Relaxed structures: BeZn3S4

In BeZn3S4, every S atom was replaced by Se or Te. Each began in the structure of BeZn3S4, and the atoms and the lattice relaxed within its symmetry.

BeZn3S4 (R3m), relaxed in PBEsol (VASP):
{"group": "R3m", "cell": {"a": 3.701, "c": 36.383}, "sites": [["Be", "3a", 0, 0, 0.7496], ["S", "3a", 0, 0, 0.1864], ["S", "3a", 0, 0, 0.4329], ["S", "3a", 0, 0, 0.6924], ["S", "3a", 0, 0, 0.9395], ["Zn", "3a", 0, 0, 0.0028], ["Zn", "3a", 0, 0, 0.2498], ["Zn", "3a", 0, 0, 0.4966]]}

BeZn3Se4 (R3m), relaxed in PBEsol (VASP):
{"group": "R3m", "cell": {"a": 3.901, "c": 38.335}, "sites": [["Be", "3a", 0, 0, 0.7498], ["Se", "3a", 0, 0, 0.1864], ["Se", "3a", 0, 0, 0.4332], ["Se", "3a", 0, 0, 0.692], ["Se", "3a", 0, 0, 0.9393], ["Zn", "3a", 0, 0, 0.0026], ["Zn", "3a", 0, 0, 0.2498], ["Zn", "3a", 0, 0, 0.4969]]}

BeZn3Te4 (R3m), relaxed in PBEsol (VASP):
{"group": "R3m", "cell": {"a": 4.214, "c": 41.35}, "sites": [["Be", "3a", 0, 0, 0.25], ["Te", "3a", 0, 0, 0.0611], ["Te", "3a", 0, 0, 0.3087], ["Te", "3a", 0, 0, 0.5661], ["Te", "3a", 0, 0, 0.8134], ["Zn", "3a", 0, 0, 0.5026], ["Zn", "3a", 0, 0, 0.7501], ["Zn", "3a", 0, 0, 0.9979]]}

BeZn3Se4 (R3m), held on the lattice of BeZn3S4, relaxed in PBEsol (VASP):
{"group": "R3m", "cell": {"a": 3.701, "c": 36.383}, "sites": [["Be", "3a", 0, 0, 0.7509], ["Se", "3a", 0, 0, 0.1863], ["Se", "3a", 0, 0, 0.4324], ["Se", "3a", 0, 0, 0.6928], ["Se", "3a", 0, 0, 0.9395], ["Zn", "3a", 0, 0, 0.0027], ["Zn", "3a", 0, 0, 0.2495], ["Zn", "3a", 0, 0, 0.496]]}

BeZn3Se4 (R3m), held on the lattice of BeZn3S4, relaxed in r2SCAN (VASP):
{"group": "R3m", "cell": {"a": 3.721, "c": 36.605}, "sites": [["Be", "3a", 0, 0, 0.7505], ["Se", "3a", 0, 0, 0.1863], ["Se", "3a", 0, 0, 0.4327], ["Se", "3a", 0, 0, 0.6926], ["Se", "3a", 0, 0, 0.9395], ["Zn", "3a", 0, 0, 0.0027], ["Zn", "3a", 0, 0, 0.2495], ["Zn", "3a", 0, 0, 0.4962]]}
